Relaxed structures: Nb3Sn

In Nb3Sn, one Sn atom in 8 was replaced by In or Bi. All runs used one cell of 32 atoms, in which the atoms and the lattice relaxed.

Bi substituting for Sn in Nb3Sn (Pm-3n), 1 in 8, relaxed in r2SCAN (VASP):
{"group": "Im-3", "cell": {"a": 10.618}, "sites": [["Bi", "2a", 0, 0, 0], ["Nb", "24g", 0, 0.1259, 0.2527], ["Nb", "24g", 0, 0.3753, 0.2502], ["Sn", "6b", 0, 0, 0.5], ["Sn", "8c", 0.25, 0.25, 0.25]]}
